Relaxed structures: MoCl3

Biaxial strain was applied to MoCl3 in the (001) plane. Positive strain is tensile. The atoms and the rest of the lattice relaxed, so that the only stress is the imposed one.

MoCl3 (C2/m), -1.2% biaxial strain in the (001) plane, spin-polarized, relaxed in rVV10:
{"group": "C2/m", "cell": {"a": 6.076, "b": 9.735, "c": 6.34, "beta": 107.45}, "sites": [["Cl", "4i", 0.2435, 0.5, 0.7236], ["Cl", "8j", 0.2385, 0.3318, 0.2287], ["Mo", "4g", 0, 0.14, 0]]}

MoCl3 (C2/m), -2.4% biaxial strain in the (001) plane, spin-polarized, relaxed in rVV10:
{"group": "C2/m", "cell": {"a": 6.002, "b": 9.617, "c": 6.375, "beta": 107.1}, "sites": [["Cl", "4i", 0.2423, 0.5, 0.7242], ["Cl", "8j", 0.2373, 0.3329, 0.23], ["Mo", "4g", 0, 0.1406, 0]]}

MoCl3 (C2/m), -3.6% biaxial strain in the (001) plane, spin-polarized, relaxed in rVV10:
{"group": "C2/m", "cell": {"a": 5.928, "b": 9.499, "c": 6.42, "beta": 106.93}, "sites": [["Cl", "4i", 0.2416, 0.5, 0.7245], ["Cl", "8j", 0.2372, 0.3341, 0.2315], ["Mo", "4g", 0, 0.1417, 0]]}

MoCl3 (C2/m), -3.6% biaxial strain in the (001) plane, other dimensions held, spin-polarized, relaxed in rVV10:
{"group": "C2/m", "cell": {"a": 5.928, "b": 9.499, "c": 6.281, "beta": 107.22}, "sites": [["Cl", "4i", 0.2382, 0.5, 0.7212], ["Cl", "8j", 0.2386, 0.3341, 0.2364], ["Mo", "4g", 0, 0.1419, 0]]}
